Relaxed structures: Ga2Al2PAs3

One point defect at a time was put into Ga2Al2PAs3: Al vacancy; As interstitial. The perfect cell has 40 atoms. Its lattice was held, and the atoms relaxed.

Ga2Al2PAs3 (Fmm2), relaxed in r2SCAN+rVV10:
{"group": "Fmm2", "cell": {"a": 7.929, "b": 7.93, "c": 11.2}, "sites": [["Al", "8c", 0, 0.2439, 0.2521], ["As", "4a", 0, 0, 0.8745], ["As", "8b", 0.25, 0.25, 0.1251], ["Ga", "8d", 0.2443, 0, 0.4979], ["P", "4a", 0, 0, 0.3751]]}

A neutral Al vacancy in Ga2Al2PAs3 (Fmm2), 40-atom cell, relaxed in r2SCAN:
39
Lattice="7.9514 -3.9758 5.6153 -7.9514 3.9758 5.6153 -3.9757 -7.9515 -5.6153" pbc="T T T"
Al -7.815 -5.904 -2.776
As -3.982 -4.107 -1.489
As -0.019 -7.969 -1.398
P -3.974 -7.869 -1.42
Ga -5.972 -3.984 -0.054
Ga -1.996 -3.984 -0.057
Ga -2.074 -7.96 -0.037
Ga 2.051 -7.979 -0.013
Ga -9.913 -3.934 -0.008
As -5.975 -5.968 1.404
As -1.98 -5.961 1.402
As 2.011 -5.962 1.401
As -6.033 -1.993 1.402
As -2.017 -1.972 1.397
As 1.96 -1.978 1.407
As 2.227 -9.916 1.466
As -10.172 -1.983 1.46
Al 0.014 -6.001 2.824
Al -3.977 -5.912 2.82
Al -8.081 -1.955 2.831
Al -4.013 -2.015 2.823
Al 3.96 -2.049 2.826
Al 3.996 -5.97 2.858
Al -0.028 -1.868 2.857
P 0.013 -7.935 4.22
P -3.982 -3.959 4.189
As -0.008 -3.961 4.212
P 3.987 -3.988 4.226
P -7.964 -0.014 4.215
As -3.957 0.01 4.216
Ga -2.057 -4.001 5.602
Ga 2.033 -3.975 5.591
Ga 5.948 -3.934 5.611
Ga -6.009 0.005 5.589
Ga -1.888 -0.004 5.577
As -1.966 -2.006 7.025
As 2.068 -1.994 7.034
Al 0.038 -2.057 8.442
As 0.007 -0.01 9.798

A neutral Al vacancy in Ga2Al2PAs3 (Fmm2), 40-atom cell, relaxed in PBEsol:
39
Lattice="7.9405 -3.9709 5.6087 -7.9405 3.9709 5.6087 -3.9703 -7.9418 -5.6087" pbc="T T T"
Al -7.79 -5.882 -2.779
As -3.976 -4.177 -1.556
P -3.97 -7.797 -1.472
As -0.013 -7.966 -1.388
Ga -2.088 -7.949 -0.056
Ga -5.947 -3.98 -0.079
Ga -2.009 -3.982 -0.083
Ga 2.054 -7.988 0.005
Ga -9.902 -3.907 0.013
As -5.965 -5.96 1.39
As -1.978 -5.952 1.388
As 2.017 -5.955 1.402
As -6.033 -1.999 1.391
As -2.023 -1.976 1.383
As 1.95 -1.974 1.407
As 2.306 -9.9 1.529
As -10.249 -1.983 1.528
Al 0.014 -5.99 2.82
Al -3.971 -5.9 2.816
Al 3.956 -2.054 2.822
Al -8.085 -1.962 2.817
Al -4.016 -2.018 2.821
Al 4.003 -5.969 2.867
Al -0.04 -1.857 2.861
P 0.005 -7.917 4.225
P -3.976 -3.957 4.195
As -0.015 -3.951 4.216
P 3.991 -3.985 4.234
P -7.954 -0.021 4.206
As -3.951 0.016 4.206
Ga -2.056 -4.023 5.617
Ga 2.032 -3.97 5.585
Ga 5.943 -3.906 5.626
Ga -6.002 0.006 5.579
Ga -1.87 -0.001 5.551
As -1.956 -2.001 7.007
As 2.074 -1.982 7.02
Al 0.045 -2.055 8.433
As 0.008 -0.005 9.797

A neutral Al vacancy in Ga2Al2PAs3 (Fmm2), 40-atom cell, relaxed in r2SCAN+rVV10:
39
Lattice="7.9292 -3.9648 5.6 -7.9292 3.9648 5.6 -3.9646 -7.9296 -5.6" pbc="T T T"
Al -7.783 -5.884 -2.768
As -3.969 -4.12 -1.499
As -0.018 -7.951 -1.391
P -3.962 -7.823 -1.43
Ga -5.95 -3.973 -0.058
Ga -1.995 -3.974 -0.06
Ga 2.047 -7.962 -0.01
Ga -2.072 -7.938 -0.039
Ga -9.888 -3.919 -0.004
As -5.959 -5.952 1.399
As -1.973 -5.944 1.397
As 2.008 -5.946 1.398
As -6.025 -1.989 1.397
As -2.016 -1.967 1.39
As 1.952 -1.973 1.403
As 2.251 -9.889 1.475
As -10.175 -1.977 1.471
Al 0.015 -5.981 2.817
Al -3.965 -5.895 2.811
Al -8.07 -1.954 2.823
Al -4.008 -2.008 2.814
Al 3.948 -2.046 2.819
Al 3.99 -5.961 2.851
Al -0.032 -1.856 2.851
P 0.011 -7.91 4.213
P 3.978 -3.981 4.217
P -3.972 -3.947 4.177
As -0.01 -3.945 4.203
P -7.943 -0.016 4.204
As -3.946 0.012 4.205
Ga -2.053 -3.995 5.59
Ga 2.027 -3.964 5.576
Ga 5.933 -3.918 5.598
Ga -5.992 0.005 5.574
Ga -1.879 -0.002 5.557
As -1.956 -2 7.002
As 2.071 -1.987 7.013
Al 0.043 -2.053 8.417
As 0.008 -0.01 9.772

A neutral As interstitial in Ga2Al2PAs3 (Fmm2), 40-atom cell, relaxed in r2SCAN:
41
Lattice="7.9514 -3.9758 5.6153 -7.9514 3.9758 5.6153 -3.9757 -7.9515 -5.6153" pbc="T T T"
Al -7.935 -5.894 -2.742
Al -4.054 -6.052 -2.567
As 0.044 -7.988 -1.295
As -4.028 -3.961 -1.276
Ga -9.868 -3.741 -0.054
Ga -2.041 -7.961 -0.002
Ga 2.136 -7.965 0.014
Ga -1.965 -3.959 0.037
Ga -6.072 -3.994 0.052
As -6.086 -6.07 1.357
As -1.982 -5.973 1.408
As 2.077 -5.951 1.398
As -6.077 -1.929 1.372
As -2.009 -1.933 1.396
As 2.001 -1.829 1.372
As 2.023 -9.929 1.476
As -9.886 -2.155 1.858
Al -4.067 -5.98 2.682
Al -4.061 -1.943 2.697
Al 0.065 -6.016 2.762
Al 0.006 -1.842 2.756
Al 3.925 -2.002 2.868
Al 3.92 -5.859 3.017
Al -7.819 -1.935 3.061
P -4.267 -3.964 3.813
As 0.14 -3.914 3.992
P 0.016 -7.897 4.205
As -4.028 -0.018 4.197
As -3.991 -7.84 4.271
P 3.893 -3.887 4.31
P -0.064 -0.077 4.323
P -7.932 0.037 4.343
Ga -2.106 -4.521 4.593
Ga 1.938 -3.891 5.642
Ga 5.879 -3.92 5.614
Ga -2.038 -0.125 5.591
Ga -5.984 0.072 5.682
As -2.857 -4.006 6.755
As 1.977 -1.95 7.104
As -1.945 -1.849 7.365
Al 0.101 -1.984 8.643

A neutral As interstitial in Ga2Al2PAs3 (Fmm2), 40-atom cell, relaxed in PBEsol:
41
Lattice="7.9405 -3.9709 5.6087 -7.9405 3.9709 5.6087 -3.9703 -7.9418 -5.6087" pbc="T T T"
Al -7.919 -5.884 -2.739
Al -4.045 -6.05 -2.562
As 0.049 -7.978 -1.286
As -4.019 -3.956 -1.277
Ga -9.85 -3.712 -0.07
Ga 2.143 -7.956 0.018
Ga -2.038 -7.945 -0.003
Ga -1.962 -3.956 0.04
Ga -6.062 -3.999 0.052
As -6.089 -6.075 1.345
As -1.976 -5.963 1.415
As 2.085 -5.938 1.39
As -6.066 -1.933 1.364
As -2.005 -1.93 1.393
As 1.999 -1.804 1.358
As 2.026 -9.918 1.472
As -9.864 -2.155 1.856
Al -4.072 -5.98 2.667
Al -4.054 -1.945 2.694
Al 0.077 -6.01 2.759
Al 0.01 -1.83 2.751
Al 3.913 -1.997 2.864
Al 3.921 -5.845 3.017
Al -7.792 -1.929 3.066
P -4.268 -3.969 3.809
As 0.136 -3.907 3.991
P 0.023 -7.886 4.199
As -4.031 -0.018 4.188
As -3.991 -7.828 4.265
P 3.881 -3.876 4.308
P -0.064 -0.078 4.325
P -7.922 0.038 4.346
Ga -2.108 -4.554 4.602
Ga 1.932 -3.885 5.638
Ga 5.863 -3.916 5.604
Ga -2.042 -0.138 5.575
Ga -5.978 0.084 5.68
As -2.896 -3.999 6.764
As 1.978 -1.944 7.094
As -1.937 -1.846 7.351
Al 0.108 -1.985 8.638

A neutral As interstitial in Ga2Al2PAs3 (Fmm2), 40-atom cell, relaxed in r2SCAN+rVV10:
41
Lattice="7.9292 -3.9648 5.6 -7.9292 3.9648 5.6 -3.9646 -7.9296 -5.6" pbc="T T T"
Al -7.911 -5.878 -2.734
Al -4.042 -6.036 -2.557
As 0.046 -7.968 -1.288
As -4.017 -3.95 -1.27
Ga -9.839 -3.721 -0.057
Ga -2.034 -7.94 -0.003
Ga 2.134 -7.944 0.015
Ga -1.96 -3.949 0.038
Ga -6.057 -3.986 0.053
As -6.073 -6.06 1.348
As -1.976 -5.957 1.404
As 2.076 -5.932 1.391
As -6.062 -1.925 1.366
As -2.003 -1.928 1.391
As 1.997 -1.816 1.363
As 2.019 -9.902 1.472
As -9.855 -2.15 1.856
Al -4.058 -5.967 2.669
Al -4.05 -1.937 2.687
Al 0.008 -1.835 2.746
Al 0.069 -5.999 2.752
Al 3.913 -1.996 2.859
Al 3.91 -5.841 3.012
Al -7.792 -1.93 3.057
P -4.258 -3.955 3.799
As 0.137 -3.902 3.982
P 0.017 -7.874 4.193
As -4.018 -0.019 4.185
As -3.982 -7.816 4.261
P 3.878 -3.874 4.301
P -0.064 -0.079 4.314
P -7.909 0.037 4.334
Ga -2.102 -4.512 4.58
Ga 1.927 -3.88 5.628
Ga 5.861 -3.908 5.598
Ga -2.035 -0.134 5.573
Ga -5.966 0.076 5.669
As -2.853 -3.994 6.739
As 1.972 -1.944 7.085
As -1.937 -1.844 7.345
Al 0.104 -1.978 8.622
